MgIn2TiO6 (R3)

MgIn2TiO6 was derived from MgAl2TiO6 (R3) by replacing Al by In.

HSE06: hybrid DFT (our DFT code), gave the structure
r2SCAN: meta-GGA DFT (our DFT code), relaxed for itself
RPA@r2SCAN: random-phase approximation (VASP), at the HSE06 geometry
MACE-MPA-0: machine-learned potential, relaxed for itself

Computing times, on virtual CPUs of a shared Intel Xeon server
Method | k-points | One run
HSE06 (our DFT code) | 3×3×3 | 3.3 min on 1 CPU
r2SCAN (our DFT code) | 7×7×7 | 5.7 min on 1 CPU
r2SCAN (our DFT code, second run) | 7×7×7 | 2.5 min on 1 CPU
DD-PBE0 (our DFT code) | 4×4×4 | 5.2 min on 1 CPU
RPA@r2SCAN (VASP) | n/a | not given
MACE-MPA-0 | n/a | 1.4 s on 1 CPU
One run is the wall time to compute the 10-atom cell from scratch, at fixed geometry with those k-points, plus any analysis of its bands, orbitals and charges, which differs between methods. One run of DD-PBE0 (our DFT code) leaves out the run for its permittivity. Semilocal runs correct the energies, forces and stresses of HSE06 (our DFT code) for a coarse k-mesh, and a single run's time leaves them out. The RPA's time for a cell covers about twenty starts of its program, on the primitive cell and several k-meshes, which count as one run.

The RPA's numerical error is about 5 meV per atom in a crystal with a clear gap and 15 in one without, or at times three times that, so it doesn't resolve smaller differences. The HSE06 k-mesh is coarse, which can put its gap about 0.05 eV off.

The crystal is trigonal, R3 (No. 146, hexagonal axes), with a = 5.279 Å, c = 14.089 Å. Its sites are O 9b (0.0396, 0.3304, 0.1114), 9b (0.0324, 0.6444, 0.2732); Mg 3a (0, 0, 0.0050); In 3a (0, 0, 0.2238), 3a (0, 0, 0.7200); Ti 3a (0, 0, 0.5081). Mg has 6 O at 2.02 to 2.23 Å; Ti has 6 O at 1.90 to 2.07 Å; In has 6 O at 2.09 to 2.29 Å.

At 0 K, HSE06 finds no imaginary vibration at the zone centre.

Property | Method and value
Band gap (eV) | HSE06 gives 4.40, r2SCAN gives 3.35
Formation energy (eV/atom) | HSE06 gives −2.311, r2SCAN gives −2.493, RPA@r2SCAN gives −2.480, MACE-MPA-0 gives −2.362
Volume per atom (Å³) | HSE06 gives 11.34, r2SCAN gives 11.39, MACE-MPA-0 gives 11.78
Bulk modulus (GPa) | MACE-MPA-0 gives 146
Harmonic-mean electron mass (m_e) | r2SCAN gives 0.444
Harmonic-mean hole mass (m_e) | r2SCAN gives 2.33
Shear modulus (GPa) | MACE-MPA-0 gives 67
Debye temperature from elasticity (K) | MACE-MPA-0 gives 504

In HSE06 the gap is nearly direct.